Relaxed structures: Pt2In3Sn

In Pt2In3Sn, every In atom was replaced by Ga, Cd or Hg. Each began in the structure of Pt2In3Sn, and the atoms and the lattice relaxed within its symmetry.

Pt2Hg3Sn (R3m), held on the lattice of Pt2In3Sn, relaxed in PBE (VASP):
{"group": "R3m", "cell": {"a": 4.594, "c": 22.484}, "sites": [["Hg", "3a", 0, 0, 0.1204], ["Hg", "3a", 0, 0, 0.3763], ["Hg", "3a", 0, 0, 0.6301], ["Pt", "3a", 0, 0, 0.5044], ["Pt", "3a", 0, 0, 0.9947], ["Sn", "3a", 0, 0, 0.8741]]}
